Relaxed structures from a DFT study of P on Zr's site in ZrO2 (P42/nmc)

They can include metastable forms and reference structures, such as a clean host or a free molecule. Learned potentials proposed many of the starting structures, and made any amorphous part.

A periodic cell (O40PZr19, charge +1), relaxed in DD-RSH-CAM:
60
Lattice="3.6008 7.2017 -5.2272 3.6008 7.2017 5.2272 7.2017 -3.6008 -5.2272" pbc="T T T"
O 9.995 2.855 -8.092
O 10.016 6.048 -8.054
O 8.067 4.419 -7.608
Zr 6.333 4.467 -6.596
Zr 9.913 4.494 -6.426
O 6.291 6.233 -5.596
O 9.879 2.606 -5.48
O 6.33 2.792 -5.478
O 9.825 6.389 -5.464
O 13.425 9.94 -5.466
O 7.981 0.9 -4.991
O 8.228 4.498 -4.992
O 11.86 8.008 -4.981
O 7.976 8.146 -4.826
Zr 8.15 -0.893 -3.951
Zr 4.491 6.169 -3.988
Zr 8.059 6.289 -3.95
Zr 8.115 10.032 -3.989
Zr 4.513 2.653 -3.894
Zr 8.103 2.699 -3.923
Zr 11.575 6.311 -3.858
Zr 11.704 9.899 -3.924
O 6.274 5.877 -3.072
O 6.333 10.323 -3.071
O 2.656 2.573 -3.016
O 9.902 2.575 -2.855
O 6.305 2.823 -2.854
O 9.811 9.747 -2.864
O 9.794 6.555 -2.826
O 8.011 0.926 -2.367
O 4.414 4.421 -2.382
O 8.198 4.475 -2.368
O 11.743 8.184 -2.38
O 8.193 11.782 -2.381
O 4.568 0.885 -2.249
O 4.987 8.14 -2.134
O 7.619 8.058 -2.133
Zr 2.674 4.53 -1.369
Zr 6.308 4.505 -1.419
Zr 6.297 11.697 -1.419
Zr 2.703 0.899 -1.307
Zr 9.873 4.471 -1.25
P 6.303 8.099 -1.307
Zr 6.335 0.928 -1.25
Zr 9.898 8.107 -1.199
O 6.261 6.782 -0.483
O 6.343 9.414 -0.479
O 2.717 2.765 -0.367
O 6.387 2.66 -0.239
O 9.986 6.211 -0.237
O 4.757 4.609 0.209
O 7.95 4.593 0.245
O 7.848 11.59 0.209
O 1.032 0.852 0.402
O 4.079 8.129 0.456
O 8.527 8.07 0.454
Zr 4.494 6.344 1.332
Zr 8.235 6.289 1.371
O 6.351 6.427 2.209
O 4.439 8.113 2.978

A periodic cell (O40PZr19, net moment 1 μB), relaxed in DD-RSH-CAM:
60
Lattice="3.6008 7.2017 -5.2272 3.6008 7.2017 5.2272 7.2017 -3.6008 -5.2272" pbc="T T T"
O 9.903 2.836 -8.124
O 8.091 4.542 -7.588
Zr 6.32 4.484 -6.575
Zr 9.793 4.519 -6.514
O 6.184 6.253 -5.588
O 9.982 2.727 -5.495
O 6.33 2.751 -5.514
O 9.986 6.319 -5.457
O 13.459 9.949 -5.513
O 4.274 4.385 -4.98
O 8.181 4.53 -4.983
O 8.042 8.047 -5.044
O 8.167 0.957 -4.937
O 11.731 8.179 -4.925
Zr 4.473 6.193 -3.973
Zr 11.708 10.017 -3.967
Zr 8.183 -0.826 -3.938
Zr 4.555 2.658 -3.893
Zr 8.111 2.749 -3.907
Zr 11.697 6.45 -3.862
Zr 8.12 9.79 -3.938
Zr 8.103 6.342 -3.841
O 2.711 2.583 -2.972
O 6.283 5.99 -3.049
O 6.361 10.209 -3.016
O 6.381 -1.021 -2.858
O 9.878 2.611 -2.896
O 6.3 2.817 -2.894
O 9.923 6.24 -2.851
O 9.923 9.978 -2.908
O 8.221 8.094 -2.535
O 4.589 0.882 -2.357
O 8.03 0.923 -2.336
O 4.404 4.487 -2.339
O 8.143 4.474 -2.319
O 11.712 8.081 -2.332
O 8.152 11.839 -2.307
O 4.648 8.123 -1.977
Zr 2.727 0.857 -1.365
Zr 6.256 4.561 -1.382
Zr 6.282 11.69 -1.381
Zr 2.67 4.518 -1.253
Zr 9.912 4.535 -1.283
Zr 9.799 8.12 -1.336
Zr 6.329 0.902 -1.249
P 5.665 8.116 -0.784
O 5.95 6.475 -0.445
O 5.943 9.759 -0.425
O 2.659 2.676 -0.349
O 6.305 2.689 -0.295
O 9.963 6.315 -0.255
O 4.545 4.443 0.283
O 7.97 4.627 0.254
O 8.298 8.119 0.303
O 4.594 8.11 0.442
O 0.915 0.888 0.493
Zr 8.244 6.373 1.335
Zr 4.51 6.163 1.363
O 6.373 6.38 2.222
O 4.485 8.016 3.01

A periodic cell (O40PZr19, charge -1), relaxed in DD-RSH-CAM:
60
Lattice="3.6008 7.2017 -5.2272 3.6008 7.2017 5.2272 7.2017 -3.6008 -5.2272" pbc="T T T"
O 9.949 2.811 -8.115
O 8.076 4.537 -7.564
Zr 6.313 4.48 -6.529
Zr 9.775 4.57 -6.518
O 6.38 2.716 -5.524
O 9.909 2.786 -5.528
O 6.175 6.248 -5.498
O 9.968 6.337 -5.474
O 13.592 9.841 -5.548
O 4.394 4.327 -5.025
O 8.138 4.568 -4.954
O 8.005 8.052 -5.028
O 8.185 0.954 -4.917
O 11.626 8.199 -4.899
Zr 4.481 6.129 -4.02
Zr 8.115 -0.866 -3.919
Zr 4.562 2.611 -3.861
Zr 8.14 2.744 -3.934
Zr 11.65 6.429 -3.874
Zr 8.128 9.807 -3.944
Zr 11.739 9.951 -3.891
Zr 8.042 6.367 -3.806
O 2.677 2.634 -3.038
O 6.361 10.173 -3.047
O 6.261 -0.883 -2.901
O 9.907 2.625 -2.928
O 6.326 2.731 -2.91
O 6.241 6.082 -2.943
O 9.893 6.187 -2.874
O 9.925 10.027 -2.915
O 8.276 8.114 -2.548
O 4.42 4.447 -2.36
O 8.184 11.83 -2.365
O 8.056 0.929 -2.322
O 4.52 0.987 -2.325
O 8.114 4.454 -2.288
O 11.687 8.092 -2.334
O 4.529 8.484 -2.056
Zr 6.325 11.732 -1.465
Zr 6.245 4.527 -1.375
Zr 2.693 0.85 -1.33
Zr 6.306 0.917 -1.301
Zr 9.914 4.503 -1.264
Zr 9.826 8.103 -1.313
Zr 2.673 4.516 -1.221
P 5.708 8.392 -0.973
O 5.902 9.91 -0.464
O 2.561 2.656 -0.393
O 6.226 2.734 -0.29
O 10.028 6.323 -0.306
O 6.298 5.956 -0.012
O 4.291 4.447 0.269
O 8.343 4.476 0.319
O 4.67 8.081 0.307
O 8.288 8.095 0.309
O 0.876 0.855 0.476
Zr 4.612 6.18 1.33
Zr 8.08 6.304 1.257
O 6.374 6.398 2.41
O 4.488 8.031 2.956

A periodic cell (O40PZr19, net moment 1 μB), relaxed in DD-RSH-CAM:
60
Lattice="3.6008 7.2017 -5.2272 3.6008 7.2017 5.2272 7.2017 -3.6008 -5.2272" pbc="T T T"
O 9.978 2.804 -8.093
O 8.022 4.396 -7.718
Zr 6.366 4.463 -6.606
Zr 9.961 4.488 -6.46
O 6.277 6.236 -5.615
O 6.305 2.784 -5.501
O 13.422 9.948 -5.455
O 9.862 2.53 -5.364
O 9.832 6.451 -5.362
O 7.93 0.894 -4.977
O 8.184 4.494 -5.006
O 11.912 8.003 -4.975
O 7.915 8.151 -4.82
Zr 4.491 6.175 -3.976
Zr 8.075 6.281 -3.964
Zr 8.123 10.024 -3.988
Zr 8.15 -0.886 -3.942
Zr 4.515 2.653 -3.894
Zr 8.131 2.706 -3.933
Zr 11.699 9.903 -3.934
Zr 11.558 6.319 -3.85
O 6.276 5.864 -3.081
O 6.345 10.356 -3.085
O 2.66 2.553 -3.031
O 6.308 2.829 -2.869
O 9.807 9.706 -2.882
O 6.401 -1.09 -2.83
O 9.911 2.589 -2.808
O 9.783 6.533 -2.788
O 8.034 0.928 -2.353
O 4.417 4.412 -2.361
O 8.197 4.463 -2.395
O 11.724 8.169 -2.365
O 8.206 11.778 -2.366
O 4.57 0.897 -2.236
O 5.053 8.17 -2.202
O 7.66 8.063 -2.139
Zr 6.315 4.496 -1.431
Zr 2.661 4.557 -1.361
Zr 6.309 11.693 -1.399
Zr 2.703 0.909 -1.309
Zr 6.348 0.893 -1.254
Zr 9.861 4.474 -1.252
P 6.33 8.111 -1.335
Zr 9.873 8.098 -1.196
O 6.27 6.796 -0.513
O 6.374 9.426 -0.509
O 2.697 2.781 -0.377
O 6.391 2.637 -0.251
O 9.968 6.206 -0.225
O 4.807 4.601 0.216
O 7.933 4.591 0.195
O 7.834 11.6 0.231
O 1.016 0.855 0.41
O 4.101 8.133 0.487
O 8.515 8.068 0.461
Zr 4.473 6.343 1.324
Zr 8.221 6.273 1.357
O 6.345 6.46 2.194
O 4.434 8.132 3

A periodic cell (O40PZr19, atomic moments summing to 0.8 μB), relaxed in r2SCAN:
60
Lattice="3.6008 7.2017 -5.2272 3.6008 7.2017 5.2272 7.2017 -3.6008 -5.2272" pbc="T T T"
O 9.99 2.825 -8.053
O 10.006 6.098 -8.022
O 8.043 4.405 -7.701
Zr 6.359 4.466 -6.599
Zr 9.971 4.477 -6.456
O 6.269 6.234 -5.59
O 6.304 2.794 -5.465
O 9.858 2.545 -5.372
O 9.825 6.429 -5.384
O 13.419 9.954 -5.426
O 7.943 0.894 -5.006
O 8.195 4.501 -5.048
O 11.908 8.002 -5.004
O 7.929 8.148 -4.841
Zr 4.489 6.178 -3.975
Zr 8.072 6.279 -3.967
Zr 8.128 10.019 -3.984
Zr 8.149 -0.888 -3.943
Zr 4.514 2.656 -3.897
Zr 8.13 2.714 -3.933
Zr 11.561 6.323 -3.856
Zr 11.705 9.909 -3.928
O 6.275 5.892 -3.06
O 6.346 10.327 -3.066
O 2.659 2.56 -3.012
O 9.806 9.706 -2.851
O 9.913 2.589 -2.793
O 6.304 2.82 -2.837
O 9.784 6.531 -2.778
O 8.024 0.933 -2.39
O 4.408 4.408 -2.385
O 8.205 4.467 -2.426
O 11.73 8.169 -2.4
O 8.209 11.778 -2.389
O 4.569 0.895 -2.259
O 5.029 8.17 -2.187
O 7.657 8.061 -2.146
Zr 2.66 4.542 -1.363
Zr 6.313 4.512 -1.421
Zr 6.305 11.684 -1.394
Zr 2.7 0.902 -1.312
Zr 6.348 0.901 -1.264
Zr 9.866 4.475 -1.257
P 6.326 8.11 -1.323
Zr 9.872 8.104 -1.202
O 6.269 6.791 -0.492
O 6.374 9.432 -0.492
O 2.697 2.773 -0.356
O 6.394 2.636 -0.22
O 9.97 6.202 -0.205
O 4.784 4.591 0.194
O 7.922 4.597 0.183
O 7.845 11.604 0.211
O 1.014 0.855 0.391
O 8.496 8.064 0.443
O 4.113 8.139 0.454
Zr 4.479 6.34 1.316
Zr 8.227 6.27 1.367
O 6.349 6.446 2.216
O 4.434 8.135 2.97

A periodic cell (O40PZr19, charge -1), relaxed in r2SCAN:
60
Lattice="3.6008 7.2017 -5.2272 3.6008 7.2017 5.2272 7.2017 -3.6008 -5.2272" pbc="T T T"
O 9.946 2.811 -8.083
O 8.08 4.53 -7.584
Zr 6.318 4.483 -6.521
Zr 9.796 4.564 -6.527
O 6.375 2.715 -5.494
O 9.911 2.788 -5.495
O 6.179 6.258 -5.473
O 13.579 9.842 -5.515
O 9.978 6.323 -5.449
O 4.397 4.338 -5.044
O 8.123 4.57 -4.973
O 8.019 8.05 -5.044
O 8.172 0.956 -4.942
O 11.643 8.185 -4.932
Zr 4.481 6.139 -4.004
Zr 8.117 -0.866 -3.918
Zr 4.556 2.613 -3.877
Zr 8.134 2.746 -3.929
Zr 11.65 6.413 -3.876
Zr 8.133 9.815 -3.947
Zr 11.735 9.946 -3.898
Zr 8.032 6.366 -3.805
O 2.679 2.632 -3.011
O 6.365 10.173 -3.039
O 6.265 -0.89 -2.876
O 9.904 2.639 -2.897
O 6.317 2.728 -2.886
O 6.234 6.123 -2.904
O 9.924 10 -2.883
O 9.884 6.2 -2.848
O 8.229 8.119 -2.538
O 4.424 4.447 -2.389
O 11.686 8.094 -2.364
O 8.187 11.82 -2.375
O 8.056 0.922 -2.341
O 4.519 0.976 -2.34
O 8.106 4.459 -2.31
O 4.563 8.458 -2.097
Zr 6.246 4.531 -1.362
Zr 6.331 11.721 -1.449
Zr 2.691 0.857 -1.329
Zr 6.312 0.91 -1.297
Zr 9.91 4.5 -1.267
Zr 9.815 8.108 -1.317
Zr 2.672 4.529 -1.234
P 5.752 8.361 -0.994
O 5.947 9.889 -0.458
O 2.568 2.664 -0.375
O 6.238 2.733 -0.261
O 10.018 6.326 -0.286
O 6.299 5.997 -0.017
O 4.304 4.456 0.245
O 8.314 4.479 0.295
O 4.678 8.064 0.28
O 8.251 8.096 0.277
O 0.867 0.859 0.438
Zr 4.602 6.198 1.335
Zr 8.079 6.308 1.26
O 6.375 6.392 2.428
O 4.483 8.031 2.917
